Relaxed structures: VSnO2

Films of VSnO2 with (11-20) faces were cut to different thicknesses. Each has the bulk's composition, and bare surfaces. Indices refer to the conventional cell of the ordered crystal (R-3m). The in-plane lattice was held at the bulk's, and all atoms relaxed.

VSnO2 (R-3m), spin-polarized, relaxed in r2SCAN:
{"group": "R-3m", "cell": {"a": 3.068, "c": 19.879}, "sites": [["O", "6c", 0, 0, 0.1155], ["Sn", "3a", 0, 0, 0], ["V", "3b", 0, 0, 0.5]]}

The (11-20) surface of VSnO2 (R-3m), 4.6 Å film, spin-polarized, relaxed in r2SCAN:
12
Lattice="6.8593 -0.0296 0 -1.3504 5.1402 0 0 0 16.0345" pbc="T T F"
Sn -0.675 2.57 6.281
O 3.947 1.762 6.566
O 1.561 3.349 6.566
V 3.43 -0.015 6.667
Sn 0 0 8.017
O 2.199 0.547 8.017
V 2.754 2.555 8.017
O 3.31 4.564 8.017
V 3.43 -0.015 9.368
O 3.947 1.762 9.468
O 1.561 3.349 9.468
Sn -0.675 2.57 9.754

The (11-20) surface of VSnO2 (R-3m), 4.6 Å film, spin-polarized, relaxed in PBEsol:
12
Lattice="6.895 -0.0001 0 -1.3356 5.0836 0 0 0 16.0345" pbc="T T F"
Sn -0.668 2.542 6.332
O 3.97 1.746 6.558
O 1.59 3.338 6.558
V 3.447 0 6.68
Sn 0 0 8.017
O 2.216 0.58 8.017
V 2.78 2.542 8.017
O 3.344 4.503 8.017
V 3.447 0 9.355
O 3.97 1.746 9.477
O 1.59 3.338 9.477
Sn -0.668 2.542 9.702

The (11-20) surface of VSnO2 (R-3m), 6.1 Å film, spin-polarized, relaxed in r2SCAN (doubtful):
16
Lattice="6.8593 -0.0296 0 -1.3504 5.1402 0 0 0 17.5518" pbc="T T F"
Sn -0.675 2.57 6.297
O 3.958 1.59 6.426
O 1.551 3.521 6.426
V 3.43 -0.015 6.945
V 2.754 2.555 7.871
Sn 0 0 7.956
O 2.162 0.609 8.159
O 3.347 4.502 8.159
O 4.022 1.932 9.393
O 1.487 3.179 9.393
Sn -0.675 2.57 9.596
V 3.43 -0.015 9.681
V 2.754 2.555 10.607
O 2.226 0.951 11.125
O 3.283 4.16 11.125
Sn 0 0 11.254

The (11-20) surface of VSnO2 (R-3m), 6.1 Å film, spin-polarized, relaxed in PBEsol:
16
Lattice="6.895 -0.0001 0 -1.3356 5.0836 0 0 0 17.5518" pbc="T T F"
Sn -0.668 2.542 6.382
O 3.956 1.601 6.547
O 1.603 3.483 6.547
V 3.447 0 7.133
Sn 0 0 7.95
V 2.78 2.542 7.965
O 2.114 0.682 8.219
O 3.445 4.402 8.219
O 4.113 1.86 9.333
O 1.447 3.224 9.333
V 3.447 0 9.587
Sn -0.668 2.542 9.602
V 2.78 2.542 10.419
O 2.271 0.941 11.005
O 3.288 4.142 11.005
Sn 0 0 11.17

The (11-20) surface of VSnO2 (R-3m), 7.6 Å film, spin-polarized, relaxed in r2SCAN:
20
Lattice="6.8593 -0.0296 0 -1.3504 5.1402 0 0 0 19.0691" pbc="T T F"
Sn -0.675 2.57 6.315
O 3.99 1.64 6.565
O 1.519 3.471 6.565
V 3.43 -0.015 6.997
Sn 0 0 7.929
V 2.754 2.555 8.009
O 2.109 0.608 8.156
O 3.4 4.502 8.156
V 3.43 -0.015 9.535
O 3.982 1.876 9.535
Sn -0.675 2.57 9.535
O 1.527 3.235 9.535
O 2.109 0.608 10.914
O 3.4 4.502 10.914
Sn 0 0 11.14
V 2.754 2.555 11.06
V 3.43 -0.015 12.072
O 3.99 1.64 12.504
O 1.519 3.471 12.504
Sn -0.675 2.57 12.754

The (11-20) surface of VSnO2 (R-3m), 7.6 Å film, spin-polarized, relaxed in PBEsol (doubtful):
20
Lattice="6.895 -0.0001 0 -1.3356 5.0836 0 0 0 19.0691" pbc="T T F"
Sn -0.668 2.542 6.335
O 4.024 1.686 6.675
O 1.536 3.398 6.675
V 3.447 0 7.092
Sn 0 0 7.921
V 2.78 2.542 8.049
O 2.099 0.647 8.176
O 3.46 4.437 8.176
V 3.447 0 9.535
O 4.01 1.929 9.535
Sn -0.668 2.542 9.535
O 1.549 3.155 9.535
O 2.099 0.647 10.893
O 3.46 4.437 10.893
V 2.78 2.542 11.021
Sn 0 0 11.149
V 3.447 0 11.977
O 4.024 1.686 12.394
O 1.536 3.398 12.394
Sn -0.668 2.542 12.734

The (11-20) surface of VSnO2 (R-3m), 9.1 Å film, spin-polarized, relaxed in r2SCAN:
24
Lattice="6.8593 -0.0296 0 -1.3504 5.1402 0 0 0 20.5863" pbc="T T F"
Sn -0.675 2.57 6.219
O 3.946 1.638 6.48
O 1.562 3.473 6.48
V 3.43 -0.015 6.93
Sn 0 0 7.747
V 2.754 2.555 7.96
O 2.187 0.566 8.182
O 3.322 4.545 8.182
O 3.978 1.933 9.508
Sn -0.675 2.57 9.521
O 1.531 3.177 9.508
V 3.43 -0.015 9.707
V 2.754 2.555 10.88
Sn 0 0 11.065
O 2.206 0.607 11.079
O 3.302 4.503 11.079
O 3.998 1.975 12.404
O 1.511 3.136 12.404
V 3.43 -0.015 12.626
Sn -0.675 2.57 12.839
V 2.754 2.555 13.656
O 2.238 0.903 14.106
O 3.271 4.208 14.106
Sn 0 0 14.367

The (11-20) surface of VSnO2 (R-3m), 9.1 Å film, spin-polarized, relaxed in PBEsol (doubtful):
24
Lattice="6.895 -0.0001 0 -1.3356 5.0836 0 0 0 20.5863" pbc="T T F"
Sn -0.668 2.542 6.238
O 4.013 1.662 6.712
O 1.547 3.422 6.712
V 3.447 0 7.21
Sn 0 0 7.697
V 2.78 2.542 8.009
O 2.076 0.653 8.262
O 3.484 4.431 8.262
O 3.972 1.919 9.508
Sn -0.668 2.542 9.513
O 1.587 3.165 9.508
V 3.447 0 9.6
V 2.78 2.542 10.986
Sn 0 0 11.073
O 2.255 0.623 11.079
O 3.304 4.461 11.079
O 4.151 1.889 12.324
O 1.408 3.195 12.324
V 3.447 0 12.577
Sn -0.668 2.542 12.89
V 2.78 2.542 13.377
O 2.215 0.88 13.875
O 3.345 4.204 13.875
Sn 0 0 14.349
